Crystal record: HfPt2 (I4/mmm)

This crystal was derived from HfAu2 (I4/mmm) by replacing Au by Pt.

VASP relaxed the cell in r2SCAN, with PBE PAW potentials (Hf_pv, Pt), a 500 eV cutoff, Gaussian smearing of 0.1 eV. A copy was also relaxed with PBEsol (VASP), the machine-learned potential PET-OMAD-S and LAK (VASP).

Computing times, on virtual CPUs of a shared Intel Xeon server
Method | k-points | One run
r2SCAN (VASP) | 10×10×10 | not given
r2SCAN (GPAW) | 10×10×10 | 3.1 min on 4 CPUs
PBEsol (VASP) | 10×10×10 | not given
LAK (VASP) | 10×10×10 | not given
PET-OMAD-S | n/a | under 1 s on 1 CPU
One run is the wall time to compute the 3-atom cell from scratch, at fixed geometry with those k-points, plus any analysis of its bands, orbitals and charges, which differs between methods.

The Fermi velocity is from interpolated bands, which at times puts it 10 to 20% too low. The density of states is a broadened average over interpolated bands, and can be 20% or more from the value at the Fermi level itself.

data_HfPt2
_symmetry_space_group_name_H-M 'I4/mmm'
_symmetry_Int_Tables_number 139
_cell_length_a 3.432
_cell_length_b 3.432
_cell_length_c 8.717
_cell_angle_alpha 90
_cell_angle_beta 90
_cell_angle_gamma 90
loop_
_atom_site_label
_atom_site_fract_x
_atom_site_fract_y
_atom_site_fract_z
Hf1 0 0 0
Pt1 0 0 0.3409

At 0 K, PBEsol finds no imaginary vibration at the zone centre, though PET-OMAD-S finds a vibration that is very soft or unstable.

Formation energy (eV/atom): r2SCAN gives −1.133, PBEsol gives −1.038, PET-OMAD-S gives −1.032, LAK gives −1.166
Volume per atom (Å³): r2SCAN gives 17.11, PBEsol gives 16.78, PET-OMAD-S gives 16.79, LAK gives 17.80
Bulk modulus (GPa): PBEsol gives 218, PET-OMAD-S gives 203
Density of states at E_F (states/eV per atom): r2SCAN gives 0.50, PBEsol gives 0.58, LAK gives 0.45
Shear modulus (GPa): PBEsol gives 49, PET-OMAD-S gives 58
Highest phonon at Γ (cm⁻¹): PBEsol gives 156, PET-OMAD-S gives 155
Mean Fermi velocity (10⁵ m/s): r2SCAN gives 4.5, PBEsol gives 4.1, LAK gives 4.8

It has no band gap in r2SCAN, and the states at the Fermi level are mainly Pt d, Hf d and Pt p.